Relaxed structures: HgZn4S4Se

One point defect at a time was put into HgZn4S4Se: S vacancy (site 1 of 4); S vacancy (site 2 of 4); Zn vacancy (site 4 of 4). The perfect cell has 30 atoms. Its lattice was held, and the atoms relaxed.

HgZn4S4Se (Cm), relaxed in r2SCAN:
{"group": "Cm", "cell": {"a": 6.769, "b": 3.908, "c": 16.31, "beta": 97.95}, "sites": [["Hg", "2a", 0.3668, 0.5, 0.5998], ["S", "2a", 0.0101, 0.5, 0.5298], ["S", "2a", 0.0507, 0, 0.1508], ["S", "2a", 0.28, 0.5, 0.3406], ["S", "2a", 0.3202, 0, 0.961], ["Se", "2a", 0.4204, 0.5, 0.7618], ["Zn", "2a", 0.0022, 0, 0.0067], ["Zn", "2a", 0.2325, 0.5, 0.1965], ["Zn", "2a", 0.2721, 0, 0.8169], ["Zn", "2a", 0.4618, 0, 0.3861]]}

HgZn4S4Se (Cm), relaxed in PBEsol:
{"group": "Cm", "cell": {"a": 6.728, "b": 3.884, "c": 16.189, "beta": 97.96}, "sites": [["Hg", "2a", 0.3666, 0.5, 0.5993], ["S", "2a", 0.0102, 0.5, 0.5303], ["S", "2a", 0.0509, 0, 0.151], ["S", "2a", 0.2799, 0.5, 0.341], ["S", "2a", 0.3202, 0, 0.9611], ["Se", "2a", 0.4202, 0.5, 0.7613], ["Zn", "2a", 0.0021, 0, 0.0066], ["Zn", "2a", 0.2327, 0.5, 0.1965], ["Zn", "2a", 0.272, 0, 0.8168], ["Zn", "2a", 0.4617, 0, 0.3862]]}

HgZn4S4Se (Cm), relaxed in r2SCAN+D4:
{"group": "Cm", "cell": {"a": 6.741, "b": 3.892, "c": 16.257, "beta": 97.94}, "sites": [["Hg", "2a", 0.3669, 0.5, 0.6], ["S", "2a", 0.01, 0.5, 0.5296], ["S", "2a", 0.0507, 0, 0.1508], ["S", "2a", 0.2799, 0.5, 0.3406], ["S", "2a", 0.3202, 0, 0.961], ["Se", "2a", 0.4204, 0.5, 0.7618], ["Zn", "2a", 0.0022, 0, 0.0068], ["Zn", "2a", 0.2325, 0.5, 0.1965], ["Zn", "2a", 0.2721, 0, 0.8171], ["Zn", "2a", 0.4617, 0, 0.3859]]}

A neutral S vacancy (site 1 of 4) in HgZn4S4Se (Cm), 30-atom cell, relaxed in r2SCAN:
29
Lattice="5.8624 -3.3847 0 5.8624 3.3847 0 -1.9541 1.1282 16.1533" pbc="T T T"
Zn 7.818 -0.451 0.184
Zn 4.3 0.224 0.184
S 0.122 -0.07 2.217
S 3.962 -0.039 2.415
S 7.877 -0.027 2.415
Zn 4.056 -2.342 3.093
Zn 1.967 1.066 3.163
Zn 5.922 1.148 3.163
S 3.943 -2.276 5.446
S 1.961 1.117 5.477
S 5.876 1.128 5.477
Zn 1.97 -1.137 6.238
Zn 5.873 -1.131 6.261
Zn 3.916 2.248 6.261
S 1.905 -1.1 8.558
S 5.849 -1.034 8.581
S 3.82 2.221 8.581
Hg 3.906 -2.255 9.624
Hg 1.843 1.115 9.818
Hg 5.819 1.231 9.818
Se 3.803 -2.196 12.257
Se 1.684 1.141 12.44
Se 5.717 1.356 12.44
Zn 3.771 0.082 13.075
Zn 7.677 0.078 13.075
Zn -0.314 0.181 13.77
S 3.901 -0.055 15.445
S 7.86 0.034 15.445
Zn -1.51 0.872 15.894

A neutral S vacancy (site 1 of 4) in HgZn4S4Se (Cm), 30-atom cell, relaxed in PBEsol:
29
Lattice="5.8267 -3.3641 0 5.8267 3.3641 0 -1.9422 1.1214 16.0328" pbc="T T T"
Zn 7.773 -0.417 0.164
Zn 4.248 0.205 0.164
S 0.117 -0.067 2.198
S 3.933 -0.039 2.396
S 7.827 -0.023 2.396
Zn 4.026 -2.324 3.068
Zn 1.954 1.065 3.132
Zn 5.881 1.139 3.132
S 3.916 -2.261 5.41
S 1.945 1.112 5.439
S 5.836 1.123 5.439
Zn 1.957 -1.13 6.192
Zn 5.835 -1.121 6.216
Zn 3.888 2.236 6.216
S 1.904 -1.1 8.505
S 5.81 -1.02 8.528
S 3.788 2.207 8.528
Hg 3.891 -2.246 9.56
Hg 1.819 1.102 9.736
Hg 5.782 1.237 9.736
Se 3.805 -2.197 12.174
Se 1.673 1.121 12.343
Se 5.693 1.355 12.343
Zn 3.758 0.078 12.972
Zn 7.639 0.07 12.972
Zn -0.293 0.169 13.689
S 3.879 -0.065 15.325
S 7.823 0.038 15.325
Zn -1.515 0.875 15.791

A neutral S vacancy (site 1 of 4) in HgZn4S4Se (Cm), 30-atom cell, relaxed in r2SCAN+D4:
29
Lattice="5.8378 -3.3705 0 5.8378 3.3705 0 -1.9459 1.1235 16.1011" pbc="T T T"
Zn 7.782 -0.41 0.166
Zn 4.246 0.206 0.166
S 0.116 -0.067 2.209
S 3.936 -0.037 2.4
S 7.838 -0.02 2.4
Zn 4.032 -2.328 3.081
Zn 1.955 1.068 3.148
Zn 5.89 1.143 3.148
S 3.924 -2.266 5.427
S 1.95 1.115 5.456
S 5.848 1.124 5.456
Zn 1.961 -1.132 6.214
Zn 5.847 -1.124 6.239
Zn 3.897 2.239 6.239
S 1.902 -1.098 8.528
S 5.828 -1.029 8.552
S 3.806 2.208 8.552
Hg 3.896 -2.249 9.6
Hg 1.837 1.106 9.792
Hg 5.799 1.226 9.792
Se 3.806 -2.197 12.225
Se 1.681 1.13 12.404
Se 5.7 1.35 12.404
Zn 3.761 0.074 13.036
Zn 7.654 0.076 13.036
Zn -0.294 0.17 13.745
S 3.88 -0.06 15.397
S 7.83 0.04 15.397
Zn -1.499 0.866 15.857

A neutral S vacancy (site 2 of 4) in HgZn4S4Se (Cm), 30-atom cell, relaxed in r2SCAN:
29
Lattice="5.8624 -3.3847 0 5.8624 3.3847 0 -1.9541 1.1282 16.1533" pbc="T T T"
Zn -0.002 0.001 0.085
Zn 3.906 -0.002 0.086
Zn 7.817 0.004 0.086
S 0.009 -0.005 2.477
S 3.901 -0.006 2.477
S 7.819 0.009 2.477
Zn 3.929 -2.268 3.201
Zn 5.844 1.116 3.199
Zn 1.955 1.15 3.199
S 3.923 -2.265 5.594
S 1.953 1.147 5.592
S 5.846 1.12 5.592
Zn 1.953 -1.127 5.901
Zn 5.862 -1.127 6.459
Zn 3.907 2.257 6.459
S 5.864 -1.129 8.753
S 3.909 2.256 8.753
Hg 3.417 -1.973 9.503
Hg 1.956 0.558 9.502
Hg 6.357 1.412 9.502
Se 3.906 -2.255 12.247
Se 1.955 1.127 12.247
Se 5.864 1.128 12.247
Zn 0.012 -0.007 13.136
Zn 3.896 -0.007 13.139
Zn 7.816 0.014 13.139
S -0.005 0.003 15.52
S 3.91 0.003 15.525
S 7.815 -0.003 15.525

A neutral S vacancy (site 2 of 4) in HgZn4S4Se (Cm), 30-atom cell, relaxed in PBEsol:
29
Lattice="5.8267 -3.3641 0 5.8267 3.3641 0 -1.9422 1.1214 16.0328" pbc="T T T"
Zn -0.004 0.002 0.085
Zn 3.881 -0.002 0.085
Zn 7.769 0.004 0.085
S 0.008 -0.005 2.459
S 3.88 -0.006 2.459
S 7.772 0.007 2.459
Zn 3.901 -2.252 3.185
Zn 1.944 1.137 3.182
Zn 5.814 1.112 3.182
S 3.901 -2.252 5.56
S 1.941 1.143 5.558
S 5.807 1.112 5.558
Zn 1.94 -1.12 5.909
Zn 5.826 -1.12 6.411
Zn 3.883 2.243 6.411
S 5.829 -1.122 8.699
S 3.886 2.241 8.699
Hg 3.403 -1.965 9.423
Hg 1.945 0.56 9.421
Hg 6.314 1.4 9.421
Se 3.881 -2.241 12.137
Se 1.943 1.118 12.136
Se 5.829 1.122 12.136
Zn 0.012 -0.007 13.033
Zn 3.873 -0.006 13.036
Zn 7.768 0.013 13.036
S -0.006 0.004 15.399
S 3.886 0.003 15.402
S 7.767 -0.003 15.402

A neutral S vacancy (site 2 of 4) in HgZn4S4Se (Cm), 30-atom cell, relaxed in r2SCAN+D4:
29
Lattice="5.8378 -3.3705 0 5.8378 3.3705 0 -1.9459 1.1235 16.1011" pbc="T T T"
Zn -0.002 0.001 0.086
Zn 3.889 -0.002 0.086
Zn 7.784 0.004 0.086
S 0.009 -0.005 2.47
S 3.886 -0.006 2.47
S 7.786 0.009 2.47
Zn 3.911 -2.258 3.194
Zn 1.947 1.144 3.192
Zn 5.821 1.112 3.192
S 3.907 -2.256 5.58
S 1.945 1.143 5.578
S 5.82 1.115 5.578
Zn 1.944 -1.123 5.906
Zn 5.837 -1.123 6.439
Zn 3.891 2.247 6.439
S 5.839 -1.124 8.729
S 3.893 2.246 8.729
Hg 3.401 -1.964 9.464
Hg 1.948 0.553 9.463
Hg 6.332 1.407 9.463
Se 3.891 -2.246 12.199
Se 1.947 1.123 12.198
Se 5.838 1.123 12.198
Zn 0.012 -0.007 13.091
Zn 3.879 -0.007 13.095
Zn 7.783 0.014 13.095
S -0.005 0.003 15.468
S 3.893 0.003 15.472
S 7.782 -0.002 15.472

A neutral Zn vacancy (site 4 of 4) in HgZn4S4Se (Cm), 30-atom cell, spin-polarized, relaxed in r2SCAN:
29
Lattice="5.8624 -3.3847 0 5.8624 3.3847 0 -1.9541 1.1282 16.1533" pbc="T T T"
Zn 3.906 0.006 0.079
Zn 7.81 -0.001 0.079
S 0.008 -0.004 2.448
S 3.914 -0.001 2.44
S 7.82 -0.004 2.44
Zn 3.937 -2.273 3.097
Zn 1.936 1.111 3.11
Zn 5.868 1.153 3.11
S 3.913 -2.259 5.481
S 1.956 1.126 5.495
S 5.865 1.128 5.495
Zn 1.959 -1.131 6.198
Zn 5.861 -1.134 6.199
Zn 3.913 2.26 6.199
S 1.979 -1.142 8.551
S 5.843 -1.138 8.552
S 3.907 2.278 8.552
Hg 1.953 1.125 9.683
Hg 5.864 1.131 9.683
Hg 3.913 -2.259 9.785
Se 1.946 1.131 12.286
Se 5.856 1.134 12.286
Se 3.902 -2.253 12.362
Zn 0.014 -0.008 13.286
Zn 3.902 0.031 13.284
Zn 7.787 -0.011 13.284
S 0.061 -0.035 15.541
S 7.753 -0.03 15.538
S 3.903 0.07 15.538

A neutral Zn vacancy (site 4 of 4) in HgZn4S4Se (Cm), 30-atom cell, spin-polarized, relaxed in PBEsol:
29
Lattice="5.8267 -3.3641 0 5.8267 3.3641 0 -1.9422 1.1214 16.0328" pbc="T T T"
Zn 3.879 0.009 0.07
Zn 7.759 0.001 0.07
S 0.01 -0.006 2.384
S 3.892 -0.002 2.424
S 7.774 -0.006 2.424
Zn 3.928 -2.268 3.065
Zn 1.912 1.096 3.08
Zn 5.834 1.16 3.08
S 3.89 -2.246 5.442
S 1.944 1.119 5.455
S 5.83 1.121 5.455
Zn 1.948 -1.124 6.151
Zn 5.827 -1.127 6.152
Zn 3.889 2.246 6.152
S 1.966 -1.135 8.496
S 5.81 -1.129 8.497
S 3.883 2.261 8.497
Hg 1.94 1.117 9.607
Hg 5.829 1.125 9.607
Hg 3.89 -2.246 9.699
Se 1.935 1.124 12.196
Se 5.821 1.127 12.196
Se 3.878 -2.239 12.265
Zn 0.014 -0.008 13.194
Zn 3.879 0.03 13.193
Zn 7.74 -0.011 13.193
S 0.035 -0.02 15.441
S 3.875 0.044 15.439
S 7.726 -0.014 15.439

A neutral Zn vacancy (site 4 of 4) in HgZn4S4Se (Cm), 30-atom cell, spin-polarized, relaxed in r2SCAN+D4:
29
Lattice="5.8378 -3.3705 0 5.8378 3.3705 0 -1.9459 1.1235 16.1011" pbc="T T T"
Zn 3.889 0.007 0.077
Zn 7.777 -0.001 0.077
S 0.008 -0.004 2.414
S 3.898 -0.001 2.432
S 7.788 -0.004 2.432
Zn 3.924 -2.266 3.081
Zn 1.924 1.104 3.094
Zn 5.843 1.152 3.094
S 3.897 -2.25 5.458
S 1.946 1.121 5.471
S 5.84 1.125 5.471
Zn 1.95 -1.126 6.173
Zn 5.837 -1.128 6.173
Zn 3.895 2.25 6.173
S 1.968 -1.136 8.518
S 5.821 -1.131 8.519
S 3.89 2.265 8.519
Hg 3.896 -2.249 9.749
Hg 1.944 1.121 9.661
Hg 5.839 1.126 9.661
Se 3.886 -2.244 12.319
Se 1.939 1.125 12.255
Se 5.833 1.128 12.255
Zn 0.01 -0.006 13.253
Zn 3.887 0.025 13.252
Zn 7.76 -0.008 13.252
S 0.041 -0.024 15.503
S 3.886 0.046 15.501
S 7.741 -0.018 15.501
